TiNb2Mo5 (I4/mmm)

The starting structure is a calculated one from the Alexandria database (agm005833318).

We optimised the atoms and lattice with plane-wave r2SCAN, keeping the symmetry. For comparison we relaxed it with the hybrid HSE06 and PBEsol.

Computing times, on virtual CPUs of a shared AMD EPYC server
Method | k-points | One run
r2SCAN | 9×9×9 | 58 s on 1 CPU
PBEsol | 9×9×9 | 41 s on 1 CPU
r2SCAN+SOC | 9×9×9 | 76 s on 2 CPUs
HSE06 | 7×7×7 | 44 s on 6 CPUs
One run is the wall time to compute the 8-atom cell from scratch, at fixed geometry with those k-points, plus any analysis of its bands, orbitals and charges, which differs between methods.

The resistivity is only the part that phonons cause in a perfect, ordered crystal, by the Boltzmann equation with harmonic phonons and no thermal expansion. In tests, half of 74 compounds measured 1.1 to 2 times r2SCAN's value, or 1.2 to 2.1 times PBEsol's, in part from their defects. A quarter measured more, carbides often several times as much, and a few about a third less than was computed. The mean over directions is the inverse of the mean conductivity, and is near a polycrystal's value. HSE06 tends to make a metal's bands too wide and its moments too large, so a GGA is often nearer to measurement. The density of states is a broadened average over interpolated bands, and can be 20% or more from the value at the Fermi level itself.

The crystal is tetragonal (I4/mmm). Its primitive cell in extended XYZ format, in Å:
8
Lattice="-3.183 3.183 3.183 3.183 -3.183 3.183 3.183 3.183 -3.183" pbc="T T T"
Ti 0 0 0
Nb 0 3.183 0
Nb 3.183 0 0
Mo 0 0 3.183
Mo 1.591 1.591 1.591
Mo -1.591 1.591 1.591
Mo 1.591 1.591 -1.591
Mo 1.591 -1.591 1.591

Property | r2SCAN | HSE06 | PBEsol
Formation energy (eV/atom) | −0.106 | −0.092 | −0.112
Volume per atom (Å³) | 16.12 | 15.88 | 15.77
Resistivity from phonons at 300 K (mean over directions), in μΩ cm | 6.47 | n/a | 5.84
Bulk modulus (GPa) | n/a | n/a | 235
Density of states at E_F (states/eV per atom) | 0.74 | 0.67 | 0.74

It has no band gap in r2SCAN. It has none in HSE06 either.

At 0 K, r2SCAN finds no imaginary vibration in a supercell of 64 atoms.